Relaxed structures: TaNbSe2Te2

In a sheet of TaNbSe2Te2, a fraction x of the Se atoms was replaced by S. Every composition used one cell of 12 atoms with 4 of these sites, and the atoms and the in-plane lattice relaxed.

A sheet of TaNbSe2Te2, relaxed in PBE (GPAW):
12
Lattice="0 -7.0914 0 6.1958 3.5457 0 0 0 16.8744" pbc="T T F"
Te 1.483 -5.319 6.498
Te 1.483 -1.773 6.498
Se 4.582 -3.546 6.908
Se 4.582 0 6.908
Nb 0.509 -3.546 8.471
Ta 3.475 -1.773 8.456
Nb 0.509 0 8.471
Ta 3.475 1.773 8.456
Se 1.477 -5.319 10.096
Se 1.477 -1.773 10.096
Te 4.595 -3.546 10.361
Te 4.595 0 10.361

A sheet of Ta2Nb2Se3STe4, relaxed in PBE (GPAW):
12
Lattice="0 -7.0422 0 6.162 3.5211 0 0 0 16.8772" pbc="T T F"
Te 1.474 -5.271 6.487
Te 1.474 -1.771 6.487
Se 4.548 -3.521 6.945
S 4.552 0 7.032
Ta 3.482 -1.677 8.447
Ta 3.482 1.677 8.447
Nb 0.407 -3.521 8.452
Nb 0.553 0 8.472
Se 1.473 -5.263 10.083
Se 1.473 -1.779 10.083
Te 4.579 -3.521 10.334
Te 4.573 0 10.448

A sheet of TaNbSeSTe2, relaxed in PBE (GPAW):
12
Lattice="0.0143 -6.9965 0 6.1195 3.4859 0 0 0 16.8519" pbc="T T F"
Te 1.474 -1.758 6.436
Te 1.485 -5.243 6.498
Se 4.533 -3.5 6.941
S 4.523 -0.017 7.035
Nb 0.428 -3.462 8.454
Ta 3.425 -1.682 8.462
Nb 0.554 -0.038 8.482
Ta 3.471 1.663 8.451
S 1.462 -1.775 9.913
Se 1.469 -5.227 10.077
Te 4.56 -3.505 10.358
Te 4.548 -0.009 10.459

A sheet of Ta2Nb2SeS3Te4, relaxed in PBE (GPAW):
12
Lattice="0 -6.9613 0 6.0792 3.4807 0 0 0 16.8266" pbc="T T F"
Te 1.468 -5.221 6.422
Te 1.469 -1.74 6.514
S 4.464 -3.507 7.003
S 4.464 0.027 7.003
Nb 0.394 -3.556 8.437
Ta 3.585 -1.74 8.408
Nb 0.394 0.076 8.437
Ta 3.455 1.74 8.444
S 1.46 -5.221 9.877
Se 1.467 -1.74 9.971
Te 4.509 -3.485 10.447
Te 4.509 0.004 10.447

A sheet of TaNbS2Te2, relaxed in PBE (GPAW):
12
Lattice="0 -6.9069 0 6.0284 3.4534 0 0 0 16.8013" pbc="T T F"
Te 1.451 -5.18 6.404
Te 1.451 -1.727 6.404
S 4.449 -3.453 7.041
S 4.449 0 7.041
Nb 0.477 -3.453 8.444
Ta 3.397 -1.727 8.427
Nb 0.477 0 8.444
Ta 3.397 1.727 8.427
S 1.433 -5.18 9.888
S 1.433 -1.727 9.888
Te 4.479 -3.453 10.423
Te 4.479 0 10.423
